Zn5InTe (P4/mmm)

This crystal was derived from Ni5InTe (P4/mmm) by replacing Ni by Zn.

The geometry is from r2SCAN (our DFT code, 500 eV cutoff) under symmetry constraints. Values from the hybrid HSE06 (our DFT code), PBEsol (our DFT code) and the machine-learned potential MACE-MPA-0 follow a separate relaxation.

Computing times, on virtual CPUs of a shared AMD EPYC server
Method | k-points | One run
r2SCAN (our DFT code) | 10×10×6 | 81 s on 1 CPU
PBEsol (our DFT code) | 10×10×6 | 54 s on 1 CPU
OFR2 (VASP) | 10×10×6 | not given
r2SCAN+rVV10 (our DFT code) | 10×10×6 | 85 s on 2 CPUs
HSE06 (our DFT code) | 8×8×5 | 93 s on 6 CPUs
MACE-MPA-0 | n/a | under 1 s on 1 CPU
One run is the wall time to compute the 7-atom cell from scratch, at fixed geometry with those k-points, plus any analysis of its bands, orbitals and charges, which differs between methods.

A machine-learned potential finds that this structure, once disturbed, distorts and gains at least 47 meV per atom. HSE06 tends to make a metal's bands too wide and its moments too large, so a GGA is often nearer to measurement. The density of states is a broadened average over interpolated bands, and can be 20% or more from the value at the Fermi level itself.

data_Zn5InTe
_symmetry_space_group_name_H-M 'P4/mmm'
_symmetry_Int_Tables_number 123
_cell_length_a 4.072
_cell_length_b 4.072
_cell_length_c 8.218
_cell_angle_alpha 90
_cell_angle_beta 90
_cell_angle_gamma 90
loop_
_atom_site_label
_atom_site_fract_x
_atom_site_fract_y
_atom_site_fract_z
Zn1 0 0 0
Zn2 0 0.5 0.2445
In1 0.5 0.5 0
Te1 0 0 0.5

At 0 K, HSE06 finds it unstable, with imaginary vibration at the zone centre (down to 34i cm⁻¹). In r2SCAN it is unstable against its elements.

Property | r2SCAN | HSE06 | PBEsol | MACE-MPA-0
Formation energy (eV/atom) | 0.109 | 0.073 | 0.109 | 0.081
Volume per atom (Å³) | 19.46 | 20.28 | 19.03 | 20.74
Bulk modulus (GPa) | n/a | 51 | n/a | n/a
Density of states at E_F (states/eV per atom) | 0.30 | 0.28 | 0.32 | n/a
Highest phonon at Γ (cm⁻¹) | n/a | 155 | 162 | 126

It has no band gap in r2SCAN. It has none in HSE06 either.